Relaxed structures: CdHgSTe

Biaxial strain was applied to CdHgSTe in the (11-20) plane. Positive strain is tensile. Indices refer to the conventional cell of the ordered crystal (P3m1). The atoms and the rest of the lattice relaxed, so that the only stress is the imposed one.

CdHgSTe (P3m1), relaxed in LDA (CP2K):
{"group": "P3m1", "cell": {"a": 4.334, "c": 7.133}, "sites": [["Cd", "1c", "2/3", "1/3", 0.4741], ["Hg", "1b", "1/3", "2/3", 0.028], ["S", "1b", "1/3", "2/3", 0.3807], ["Te", "1c", "2/3", "1/3", 0.8672]]}

CdHgSTe (P3m1), +0.5% biaxial strain in the (11-20) plane, relaxed in r2SCAN (VASP):
{"group": "Cm", "cell": {"a": 7.666, "b": 4.379, "c": 7.271, "beta": 90.0}, "sites": [["Cd", "2a", 0.3331, 0, 0.526], ["Hg", "2a", 0.1665, 0.5, 0.9731], ["S", "2a", 0.1653, 0.5, 0.6189], ["Te", "2a", 0.3351, 0, 0.132]]}

CdHgSTe (P3m1), +0.5% biaxial strain in the (11-20) plane, relaxed in PBEsol (VASP):
{"group": "Cm", "cell": {"a": 7.597, "b": 4.34, "c": 7.209, "beta": 90.0}, "sites": [["Cd", "2a", 0.333, 0, 0.5257], ["Hg", "2a", 0.1666, 0.5, 0.9726], ["S", "2a", 0.1652, 0.5, 0.6192], ["Te", "2a", 0.3352, 0, 0.1325]]}

CdHgSTe (P3m1), +0.5% biaxial strain in the (11-20) plane, relaxed in LDA (CP2K):
{"group": "Cm", "cell": {"a": 7.544, "b": 4.309, "c": 7.168, "beta": 90.0}, "sites": [["Cd", "2a", 0.3328, 0, 0.5251], ["Hg", "2a", 0.1668, 0.5, 0.9716], ["S", "2a", 0.165, 0.5, 0.6202], ["Te", "2a", 0.3354, 0, 0.1331]]}

CdHgSTe (P3m1), +1% biaxial strain in the (11-20) plane, relaxed in r2SCAN (VASP):
{"group": "Cm", "cell": {"a": 7.704, "b": 4.357, "c": 7.307, "beta": 90.0}, "sites": [["Cd", "2a", 0.3328, 0, 0.5253], ["Hg", "2a", 0.1664, 0.5, 0.9727], ["S", "2a", 0.164, 0.5, 0.6197], ["Te", "2a", 0.3368, 0, 0.1322]]}

CdHgSTe (P3m1), +1% biaxial strain in the (11-20) plane, relaxed in PBEsol (VASP):
{"group": "Cm", "cell": {"a": 7.635, "b": 4.317, "c": 7.244, "beta": 90.0}, "sites": [["Cd", "2a", 0.3327, 0, 0.525], ["Hg", "2a", 0.1666, 0.5, 0.9722], ["S", "2a", 0.1639, 0.5, 0.62], ["Te", "2a", 0.3369, 0, 0.1328]]}

CdHgSTe (P3m1), +1% biaxial strain in the (11-20) plane, relaxed in LDA (CP2K):
{"group": "Cm", "cell": {"a": 7.581, "b": 4.286, "c": 7.204, "beta": 90.0}, "sites": [["Cd", "2a", 0.3323, 0, 0.5244], ["Hg", "2a", 0.1669, 0.5, 0.9712], ["S", "2a", 0.1635, 0.5, 0.621], ["Te", "2a", 0.3372, 0, 0.1334]]}

CdHgSTe (P3m1), +1.5% biaxial strain in the (11-20) plane, relaxed in r2SCAN (VASP):
{"group": "Cm", "cell": {"a": 7.742, "b": 4.336, "c": 7.344, "beta": 90.0}, "sites": [["Cd", "2a", 0.3326, 0, 0.5247], ["Hg", "2a", 0.1663, 0.5, 0.9724], ["S", "2a", 0.1628, 0.5, 0.6204], ["Te", "2a", 0.3383, 0, 0.1325]]}

CdHgSTe (P3m1), +1.5% biaxial strain in the (11-20) plane, relaxed in PBEsol (VASP):
{"group": "Cm", "cell": {"a": 7.673, "b": 4.295, "c": 7.28, "beta": 90.0}, "sites": [["Cd", "2a", 0.3325, 0, 0.5243], ["Hg", "2a", 0.1664, 0.5, 0.9718], ["S", "2a", 0.1627, 0.5, 0.6208], ["Te", "2a", 0.3384, 0, 0.133]]}

CdHgSTe (P3m1), +1.5% biaxial strain in the (11-20) plane, relaxed in LDA (CP2K):
{"group": "Cm", "cell": {"a": 7.619, "b": 4.264, "c": 7.24, "beta": 90.0}, "sites": [["Cd", "2a", 0.3321, 0, 0.5238], ["Hg", "2a", 0.1668, 0.5, 0.9708], ["S", "2a", 0.1623, 0.5, 0.6218], ["Te", "2a", 0.3388, 0, 0.1336]]}

CdHgSTe (P3m1), +1.5% biaxial strain in the (11-20) plane, other dimensions held, relaxed in r2SCAN (VASP):
{"group": "Cm", "cell": {"a": 7.742, "b": 4.404, "c": 7.344, "beta": 90.0}, "sites": [["Cd", "2a", 0.333, 0, 0.5253], ["Hg", "2a", 0.1664, 0.5, 0.9736], ["S", "2a", 0.1649, 0.5, 0.6199], ["Te", "2a", 0.3357, 0, 0.1312]]}

CdHgSTe (P3m1), +1.5% biaxial strain in the (11-20) plane, other dimensions held, relaxed in PBEsol (VASP):
{"group": "Cm", "cell": {"a": 7.673, "b": 4.364, "c": 7.28, "beta": 90.0}, "sites": [["Cd", "2a", 0.3329, 0, 0.5248], ["Hg", "2a", 0.1664, 0.5, 0.9731], ["S", "2a", 0.1649, 0.5, 0.6204], ["Te", "2a", 0.3357, 0, 0.1316]]}

CdHgSTe (P3m1), +1.5% biaxial strain in the (11-20) plane, other dimensions held, relaxed in LDA (CP2K):
{"group": "Cm", "cell": {"a": 7.619, "b": 4.334, "c": 7.24, "beta": 90.0}, "sites": [["Cd", "2a", 0.3327, 0, 0.5243], ["Hg", "2a", 0.1667, 0.5, 0.9721], ["S", "2a", 0.1647, 0.5, 0.6214], ["Te", "2a", 0.3359, 0, 0.1322]]}
